Relaxed structures: InGa2AlO6

In InGa2AlO6, one Ga atom in 8 (site 2 of 2) was replaced by Si or Sn. All runs used one cell of 40 atoms, in which the atoms and the lattice relaxed.

Si substituting for Ga (site 2 of 2) in InGa2AlO6 (R3), 1 in 8, relaxed in PBE (Quantum ESPRESSO):
{"group": "R3", "cell": {"a": 10.209, "c": 13.927}, "sites": [["Al", "3a", 0, 0, 0.3458], ["Al", "9b", 0.0042, 0.4985, 0.3466], ["Ga", "3a", 0, 0, 0.1377], ["Ga", "9b", 0.1637, 0.8284, 0.9809], ["Ga", "9b", 0.1676, 0.8258, 0.4666], ["In", "3a", 0, 0, 0.8767], ["In", "9b", 0.1664, 0.3393, 0.1944], ["O", "9b", 0.0013, 0.3413, 0.7466], ["O", "9b", 0.0018, 0.8259, 0.0762], ["O", "9b", 0.0082, 0.8559, 0.7458], ["O", "9b", 0.0183, 0.1597, 0.6013], ["O", "9b", 0.0339, 0.6895, 0.5841], ["O", "9b", 0.1441, 0.4595, 0.5858], ["O", "9b", 0.1498, 0.0129, 0.2531], ["O", "9b", 0.1684, 0.6718, 0.0783], ["Si", "3a", 0, 0, 0.6607]]}

Sn substituting for Ga (site 2 of 2) in InGa2AlO6 (R3), 1 in 8, relaxed in PBE (Quantum ESPRESSO):
{"group": "R3", "cell": {"a": 10.358, "c": 13.924}, "sites": [["Al", "3a", 0, 0, 0.3485], ["Al", "9b", 0.1699, 0.3412, 0.6817], ["Ga", "3a", 0, 0, 0.1398], ["Ga", "9b", 0.0011, 0.4989, 0.1373], ["Ga", "9b", 0.1676, 0.8319, 0.9805], ["In", "3a", 0, 0, 0.869], ["In", "9b", 0.0049, 0.5048, 0.8597], ["O", "9b", 0.0041, 0.8309, 0.08], ["O", "9b", 0.0043, 0.3283, 0.0791], ["O", "9b", 0.0075, 0.8408, 0.7477], ["O", "9b", 0.0307, 0.1926, 0.5853], ["O", "9b", 0.0313, 0.6845, 0.5891], ["O", "9b", 0.1485, 0.0133, 0.255], ["O", "9b", 0.1525, 0.471, 0.5887], ["O", "9b", 0.1707, 0.162, 0.4136], ["Sn", "3a", 0, 0, 0.6494]]}
